Tetragonal Ca5PdAg4 from first principles

The starting structure is a calculated one from the Alexandria database (agm003643644).

How was it computed?
Structure relaxed by r2SCAN in our DFT code. Also run on that structure: the hybrid HSE06 (our DFT code). Relaxed separately: PBEsol (our DFT code) and the machine-learned potential PET-OMAD-S.

Computing times, on virtual CPUs of a shared AMD EPYC server
Method | k-points | One run
r2SCAN (our DFT code) | 9×9×2 | 72 s on 1 CPU
r2SCAN (VASP) | 9×9×2 | not given
PBEsol (our DFT code) | 9×9×2 | 40 s on 1 CPU
TM (VASP) | 9×9×2 | not given
MVS (VASP) | 9×9×2 | not given
r2SCAN (our DFT code, second run) | 9×9×2 | 44 s on 1 CPU
HSE06 (our DFT code) | 9×9×2 | 50 s on 8 CPUs
PET-OMAD-S | n/a | under 1 s on 1 CPU
One run is the wall time to compute the 10-atom cell from scratch, at fixed geometry with those k-points, plus any analysis of its bands, orbitals and charges, which differs between methods.

HSE06 tends to make a metal's bands too wide and its moments too large, so a GGA is often nearer to measurement. The density of states is a broadened average over interpolated bands, and can be 20% or more from the value at the Fermi level itself.

What does the calculation predict?
Property | Method and value
Formation energy (eV/atom) | r2SCAN gives −0.360, PBEsol gives −0.358, PET-OMAD-S gives −0.358
Volume per atom (Å³) | r2SCAN gives 24.24, PBEsol gives 23.40, PET-OMAD-S gives 23.44
Bulk modulus (GPa) | PBEsol gives 46, PET-OMAD-S gives 44
Density of states at E_F (states/eV per atom) | r2SCAN gives 0.61, HSE06 gives 0.52, PBEsol gives 0.63
Highest phonon at Γ (cm⁻¹) | PBEsol gives 219, PET-OMAD-S gives 218

It has no band gap in r2SCAN. It has none in HSE06 either.

What is known of its stability?
At 0 K, PBEsol finds no imaginary vibration at the zone centre.

Where are the atoms?
The crystal is tetragonal (P4/mmm). Its primitive cell in POSCAR format:
Ca5PdAg4
1.0
3.6392 0 0
0 3.6392 0
0 0 18.3038
Ca Pd Ag
5 1 4
Direct
0 0 0
0 0 0.2038
0 0 0.7962
0 0 0.4085
0 0 0.5915
0.5 0.5 0.5
0.5 0.5 0.1016
0.5 0.5 0.8984
0.5 0.5 0.3067
0.5 0.5 0.6933